Relaxed structures: TaSn2S3Te2Se

In TaSn2S3Te2Se, every Ta atom was replaced by V, Nb or W. Each began in the structure of TaSn2S3Te2Se, and the atoms and the lattice relaxed within its symmetry.

TaSn2S3Te2Se (Cm), relaxed in rev-vdW-DF2 (VASP):
{"group": "Cm", "cell": {"a": 14.114, "b": 3.677, "c": 9.392, "beta": 103.87}, "sites": [["S", "2a", 0.3135, 0.5, 0.8372], ["S", "2a", 0.3592, 0.5, 0.4973], ["S", "2a", 0.4685, 0, 0.1908], ["Se", "2a", 0.022, 0.5, 0.7946], ["Sn", "2a", 0.1558, 0.5, 0.3289], ["Sn", "2a", 0.4912, 0.5, 0.0053], ["Ta", "2a", 0.3446, 0, 0.6626], ["Te", "2a", 0.136, 0, 0.5633], ["Te", "2a", 0.2092, 0, 0.12]]}

NbSn2S3Te2Se (Cm), relaxed in rev-vdW-DF2 (VASP):
{"group": "Cm", "cell": {"a": 14.094, "b": 3.69, "c": 9.324, "beta": 103.6}, "sites": [["Nb", "2a", 0.3465, 0, 0.659], ["S", "2a", 0.3139, 0.5, 0.8376], ["S", "2a", 0.3588, 0.5, 0.4925], ["S", "2a", 0.4686, 0, 0.1934], ["Se", "2a", 0.0222, 0.5, 0.7951], ["Sn", "2a", 0.1562, 0.5, 0.3305], ["Sn", "2a", 0.489, 0.5, 0.0061], ["Te", "2a", 0.1369, 0, 0.5665], ["Te", "2a", 0.2078, 0, 0.1193]]}

VSn2S3Te2Se (Cm), held on the lattice of TaSn2S3Te2Se, spin-polarized, relaxed in rev-vdW-DF2 (VASP):
{"group": "Cm", "cell": {"a": 14.113, "b": 3.676, "c": 9.391, "beta": 103.87}, "sites": [["S", "2a", 0.3147, 0.5, 0.8359], ["S", "2a", 0.3535, 0.5, 0.5116], ["S", "2a", 0.4727, 0, 0.1863], ["Se", "2a", 0.0159, 0.5, 0.788], ["Sn", "2a", 0.1617, 0.5, 0.332], ["Sn", "2a", 0.4896, 0.5, 0.9977], ["Te", "2a", 0.1397, 0, 0.5716], ["Te", "2a", 0.2097, 0, 0.1127], ["V", "2a", 0.3426, 0, 0.6641]]}
